Relaxed structures: BaPbF4

In BaPbF4, every Ba atom was replaced by Ca or Sr. Each began in the structure of BaPbF4, and the atoms and the lattice relaxed within its symmetry.

BaPbF4 (P4/nmm), unstable to distortion according to a learned potential, relaxed in r2SCAN+D3(BJ) (VASP):
{"group": "P4/nmm", "origin": 2, "cell": {"a": 4.536, "c": 9.968}, "sites": [["Ba", "2c", 0.25, 0.25, 0.6308], ["F", "2b", 0.25, 0.75, 0.5], ["F", "2c", 0.25, 0.25, 0.3262], ["F", "4f", 0.25, 0.75, 0.1722], ["Pb", "2c", 0.25, 0.25, 0.1088]]}

BaPbF4 (P4/nmm), unstable to distortion according to a learned potential, relaxed in rev-vdW-DF2 (Quantum ESPRESSO):
{"group": "P4/nmm", "origin": 2, "cell": {"a": 4.582, "c": 10.112}, "sites": [["Ba", "2c", 0.25, 0.25, 0.6297], ["F", "2b", 0.25, 0.75, 0.5], ["F", "2c", 0.25, 0.25, 0.3278], ["F", "4f", 0.25, 0.75, 0.1725], ["Pb", "2c", 0.25, 0.25, 0.1122]]}

CaPbF4 (P4/nmm), unstable to distortion according to a learned potential, relaxed in r2SCAN+D3(BJ) (VASP):
{"group": "P4/nmm", "origin": 2, "cell": {"a": 4.37, "c": 9.497}, "sites": [["Ca", "2c", 0.25, 0.25, 0.5957], ["F", "2b", 0.25, 0.75, 0.5], ["F", "2c", 0.25, 0.25, 0.3505], ["F", "4f", 0.25, 0.75, 0.1994], ["Pb", "2c", 0.25, 0.25, 0.1213]]}

CaPbF4 (P4/nmm), unstable to distortion according to a learned potential, relaxed in rev-vdW-DF2 (Quantum ESPRESSO):
{"group": "P4/nmm", "origin": 2, "cell": {"a": 4.422, "c": 9.654}, "sites": [["Ca", "2c", 0.25, 0.25, 0.5915], ["F", "2b", 0.25, 0.75, 0.5], ["F", "2c", 0.25, 0.25, 0.3536], ["F", "4f", 0.25, 0.75, 0.2002], ["Pb", "2c", 0.25, 0.25, 0.1261]]}

SrPbF4 (P4/nmm), unstable to distortion according to a learned potential, relaxed in r2SCAN+D3(BJ) (VASP):
{"group": "P4/nmm", "origin": 2, "cell": {"a": 4.451, "c": 9.632}, "sites": [["F", "2b", 0.25, 0.75, 0.5], ["F", "2c", 0.25, 0.25, 0.3407], ["F", "4f", 0.25, 0.75, 0.1882], ["Pb", "2c", 0.25, 0.25, 0.1164], ["Sr", "2c", 0.25, 0.25, 0.6137]]}

SrPbF4 (P4/nmm), unstable to distortion according to a learned potential, relaxed in rev-vdW-DF2 (Quantum ESPRESSO):
{"group": "P4/nmm", "origin": 2, "cell": {"a": 4.498, "c": 9.764}, "sites": [["F", "2b", 0.25, 0.75, 0.5], ["F", "2c", 0.25, 0.25, 0.3437], ["F", "4f", 0.25, 0.75, 0.1894], ["Pb", "2c", 0.25, 0.25, 0.1207], ["Sr", "2c", 0.25, 0.25, 0.6108]]}

SrPbF4 (P4/nmm), held on the lattice of BaPbF4, relaxed in r2SCAN+D3(BJ) (VASP):
{"group": "P4/nmm", "origin": 2, "cell": {"a": 4.536, "c": 9.971}, "sites": [["F", "2b", 0.25, 0.75, 0.5], ["F", "2c", 0.25, 0.25, 0.3483], ["F", "4f", 0.25, 0.75, 0.197], ["Pb", "2c", 0.25, 0.25, 0.1318], ["Sr", "2c", 0.25, 0.25, 0.6072]]}

SrPbF4 (P4/nmm), held on the lattice of BaPbF4, relaxed in rev-vdW-DF2 (Quantum ESPRESSO):
{"group": "P4/nmm", "origin": 2, "cell": {"a": 4.582, "c": 10.112}, "sites": [["F", "2b", 0.25, 0.75, 0.5], ["F", "2c", 0.25, 0.25, 0.3517], ["F", "4f", 0.25, 0.75, 0.1986], ["Pb", "2c", 0.25, 0.25, 0.1367], ["Sr", "2c", 0.25, 0.25, 0.6042]]}
